Relaxed structures: Mo2Ag2Cu

In Mo2Ag2Cu, every Ag atom was replaced by Al, Rh or Pt. Each began in the structure of Mo2Ag2Cu, and the atoms and the lattice relaxed within its symmetry.

Mo2Pt2Cu (I4mm), held on the lattice of Mo2Ag2Cu, relaxed in PBE (VASP):
{"group": "I4mm", "cell": {"a": 2.696, "c": 21.463}, "sites": [["Cu", "2a", 0, 0, 0.9996], ["Mo", "2a", 0, 0, 0.5982], ["Mo", "2a", 0, 0, 0.8029], ["Pt", "2a", 0, 0, 0.201], ["Pt", "2a", 0, 0, 0.3983]]}
